Relaxed structures: Ag3AsS4

In Ag3AsS4, every Ag atom was replaced by Na or Au. Each began in the structure of Ag3AsS4, and the atoms and the lattice relaxed within its symmetry.

Ag3AsS4 (Pmn21), relaxed in r2SCAN-L (VASP):
{"group": "Pmn2_1", "cell": {"a": 7.788, "b": 7.104, "c": 6.532}, "sites": [["Ag", "2a", 0, 0.8394, 0.9693], ["Ag", "4b", 0.2147, 0.7085, 0.5564], ["As", "2a", 0, 0.1959, 0.5325], ["S", "2a", 0, 0.1863, 0.8681], ["S", "2a", 0, 0.9193, 0.3807], ["S", "4b", 0.2278, 0.3568, 0.4328]]}

Ag3AsS4 (Pmn21), relaxed in r2SCANh+SOC (our DFT code):
{"group": "Pmn2_1", "cell": {"a": 7.825, "b": 6.979, "c": 6.62}, "sites": [["Ag", "2a", 0, 0.852, 0.0096], ["Ag", "4b", 0.2343, 0.6898, 0.5461], ["As", "2a", 0, 0.1858, 0.527], ["S", "2a", 0, 0.1869, 0.8556], ["S", "2a", 0, 0.8977, 0.3992], ["S", "4b", 0.2283, 0.3391, 0.4228]]}

Ag3AsS4 (Pmn21), relaxed in rev-vdW-DF2 (CP2K):
{"group": "Pmn2_1", "cell": {"a": 7.772, "b": 7.13, "c": 6.514}, "sites": [["Ag", "2a", 0, 0.8383, 0.9624], ["Ag", "4b", 0.212, 0.7079, 0.557], ["As", "2a", 0, 0.194, 0.5343], ["S", "2a", 0, 0.1865, 0.8788], ["S", "2a", 0, 0.9153, 0.3727], ["S", "4b", 0.2315, 0.3603, 0.4335]]}

Na3AsS4 (Pmn21), relaxed in r2SCANh+SOC (our DFT code):
{"group": "Pmn2_1", "cell": {"a": 8.588, "b": 7.395, "c": 6.784}, "sites": [["As", "2a", 0, 0.1866, 0.5315], ["Na", "2a", 0, 0.8532, 0.0137], ["Na", "4b", 0.2399, 0.6863, 0.5262], ["S", "2a", 0, 0.1906, 0.8495], ["S", "2a", 0, 0.9114, 0.4232], ["S", "4b", 0.2077, 0.3245, 0.4294]]}

Au3AsS4 (Pmn21), relaxed in r2SCAN+D4 (our DFT code):
{"group": "Pmn2_1", "cell": {"a": 7.539, "b": 8.29, "c": 6.145}, "sites": [["As", "2a", 0, 0.1739, 0.5509], ["Au", "2a", 0, 0.7011, 0.9679], ["Au", "4b", 0.2009, 0.7334, 0.575], ["S", "2a", 0, 0.244, 0.9089], ["S", "2a", 0, 0.8299, 0.316], ["S", "4b", 0.1966, 0.3613, 0.4177]]}

Au3AsS4 (Pmn21), relaxed in r2SCAN-L (VASP):
{"group": "Pmn2_1", "cell": {"a": 7.611, "b": 8.694, "c": 6.159}, "sites": [["As", "2a", 0, 0.1822, 0.546], ["Au", "2a", 0, 0.6982, 0.9718], ["Au", "4b", 0.2008, 0.7304, 0.5754], ["S", "2a", 0, 0.2486, 0.9044], ["S", "2a", 0, 0.8276, 0.3196], ["S", "4b", 0.1963, 0.3632, 0.4182]]}

Au3AsS4 (Pmn21), relaxed in r2SCANh+SOC (our DFT code):
{"group": "Pmn2_1", "cell": {"a": 7.489, "b": 9.099, "c": 6.086}, "sites": [["As", "2a", 0, 0.1933, 0.5424], ["Au", "2a", 0, 0.6988, 0.9728], ["Au", "4b", 0.2017, 0.7277, 0.5751], ["S", "2a", 0, 0.2508, 0.907], ["S", "2a", 0, 0.8218, 0.3225], ["S", "4b", 0.1985, 0.3645, 0.4171]]}

Na3AsS4 (Pmn21), held on the lattice of Ag3AsS4, relaxed in r2SCAN (our DFT code):
{"group": "Pmn2_1", "cell": {"a": 7.826, "b": 6.976, "c": 6.624}, "sites": [["As", "2a", 0, 0.2436, 0.4974], ["Na", "2a", 0, 0.6184, 0.1504], ["Na", "4b", 0.2309, 0.8258, 0.5806], ["S", "2a", 0, 0.1298, 0.7996], ["S", "2a", 0, 0.9896, 0.3007], ["S", "4b", 0.2181, 0.4143, 0.4099]]}

Na3AsS4 (Pmn21), held on the lattice of Ag3AsS4, relaxed in r2SCAN+D4 (our DFT code):
{"group": "Pmn2_1", "cell": {"a": 7.704, "b": 7.051, "c": 6.46}, "sites": [["As", "2a", 0, 0.2412, 0.4962], ["Na", "2a", 0, 0.6195, 0.1545], ["Na", "4b", 0.2275, 0.8274, 0.5812], ["S", "2a", 0, 0.1279, 0.805], ["S", "2a", 0, 0.9886, 0.2959], ["S", "4b", 0.2203, 0.4114, 0.4076]]}

Na3AsS4 (Pmn21), held on the lattice of Ag3AsS4, relaxed in r2SCANh+SOC (our DFT code):
{"group": "Pmn2_1", "cell": {"a": 7.826, "b": 6.978, "c": 6.622}, "sites": [["As", "2a", 0, 0.2428, 0.4971], ["Na", "2a", 0, 0.6181, 0.1509], ["Na", "4b", 0.2313, 0.8258, 0.5803], ["S", "2a", 0, 0.1301, 0.7986], ["S", "2a", 0, 0.9898, 0.3013], ["S", "4b", 0.2176, 0.4129, 0.4104]]}
